Relaxed structures: HgPF6Br

Sheets with different numbers of (001) layers were taken from layered HgPF6Br, stacked as in the bulk. Indices refer to the conventional cell of the ordered crystal (P1). Each sheet stands free in vacuum, and its atoms and in-plane lattice relaxed.

HgPF6Br (P1), relaxed in rVV10 (our DFT code):
9
Lattice="4.6752 0.0852 0.0738 -0.9457 5.2762 -0.1121 -0.0333 -0.1824 5.8395" pbc="T T T"
Hg -0.001 0.076 0.058
Br 1.392 4.884 0.979
F 0.287 1.985 2.168
F 2.891 2.904 2.856
P 4.191 2.381 3.648
F 0.14 3.818 3.625
F 3.598 0.828 3.69
F 0.847 1.741 4.423
F 3.449 2.655 5.117

HgPF6Br (P1), relaxed in r2SCAN+D3(BJ) (our DFT code):
9
Lattice="4.6094 0.0809 0.0521 -0.9347 5.173 -0.1176 -0.0603 -0.1892 5.8718" pbc="T T T"
Hg 0.003 0.074 0.011
Br 1.376 4.845 0.906
F 0.228 1.922 2.211
F 2.822 2.838 2.91
F 0.125 3.726 3.645
F 3.52 0.798 3.719
P 4.114 2.318 3.656
F 0.819 1.681 4.416
F 3.416 2.595 5.119

A sheet of HgPF6Br (P1), 1 layer, relaxed in HSE06+D3 (VASP):
9
Lattice="5.3564 0.0928 0 -0.6634 4.4401 0 0 0 17.6823" pbc="T T F"
Br -0.184 2.245 6.412
Hg 0.111 0.053 7.748
F 2.388 0.79 8.328
F 2.972 3.423 8.84
F 0.822 3.586 9.609
F 4.171 0.987 9.742
P 2.824 0.073 9.785
F 2.016 1.163 10.554
F 2.61 3.769 11.071

A sheet of HgPF6Br (P1), 1 layer, relaxed in rVV10 (our DFT code):
9
Lattice="5.3904 0.065 0 -0.6916 4.4894 0 0 0 17.6823" pbc="T T F"
Br -0.182 2.33 6.371
Hg 0.093 0.121 7.758
F 2.47 0.743 8.259
F 3.01 3.387 8.893
F 0.781 3.584 9.582
P 2.84 0.039 9.793
F 4.22 0.974 9.792
F 1.986 1.177 10.502
F 2.539 3.804 11.139

A sheet of HgPF6Br (P1), 1 layer, relaxed in r2SCAN+D3(BJ) (our DFT code):
9
Lattice="5.2843 0.0606 0 -0.681 4.4305 0 0 0 17.6823" pbc="T T F"
Br -0.169 2.337 6.444
Hg 0.082 0.168 7.791
F 2.48 0.689 8.247
F 2.982 3.325 8.948
F 0.763 3.531 9.529
F 4.136 0.94 9.816
P 2.103 4.454 9.772
F 1.915 1.155 10.416
F 2.425 3.766 11.126

A sheet of HgPF6Br (P1), 2 layers, relaxed in HSE06+D3 (VASP):
18
Lattice="5.4609 0.0559 0 -0.7103 4.4565 0 0 0 23.5203" pbc="T T F"
Br -0.275 2.265 6.187
Hg 0.049 0.047 7.503
F 2.348 0.823 8.022
F 2.873 3.475 8.563
F 4.167 1.041 9.391
F 0.739 3.688 9.37
P 2.804 0.146 9.484
F 2.03 1.269 10.238
F 2.558 3.895 10.787
Br 5.056 2.221 12.605
Hg 4.641 4.461 13.907
F 2.195 0.697 14.436
F 2.731 3.346 14.944
F 0.591 3.526 15.746
F 4.004 0.899 15.822
P 1.938 4.449 15.886
F 1.859 1.094 16.659
F 2.402 3.716 17.175

A sheet of HgPF6Br (P1), 2 layers, relaxed in rVV10 (our DFT code):
18
Lattice="5.4431 0.0036 0 -0.7518 4.5095 0 0 0 23.5203" pbc="T T F"
Br -0.278 2.318 6.266
Hg 0.02 0.08 7.624
F 2.417 0.692 8.1
F 2.878 3.358 8.778
F 0.658 3.602 9.476
P 2.789 0.025 9.642
F 4.185 0.943 9.606
F 1.958 1.192 10.333
F 2.431 3.851 11.014
Br 5.032 2.336 12.418
Hg 5.318 0.111 13.758
F 2.284 0.689 14.21
F 2.754 3.361 14.88
F 0.52 3.572 15.551
P 2.64 0.008 15.754
F 4.022 0.94 15.755
F 1.782 1.158 16.44
F 2.265 3.812 17.115

A sheet of HgPF6Br (P1), 2 layers, relaxed in r2SCAN+D3(BJ) (our DFT code):
18
Lattice="5.3306 0.0237 0 -0.7196 4.4441 0 0 0 23.5203" pbc="T T F"
Br -0.236 2.359 6.274
Hg 0.034 0.164 7.599
F 2.42 0.712 8.042
F 2.886 3.365 8.752
F 0.686 3.6 9.381
P 2.754 0.074 9.57
F 4.118 0.98 9.559
F 1.914 1.226 10.214
F 2.389 3.86 10.933
Br 4.922 2.298 12.524
Hg 5.174 0.109 13.835
F 2.246 0.613 14.273
F 2.713 3.265 14.973
F 0.502 3.481 15.579
F 3.92 0.874 15.821
P 1.844 4.404 15.797
F 1.705 1.099 16.443
F 2.181 3.725 17.153
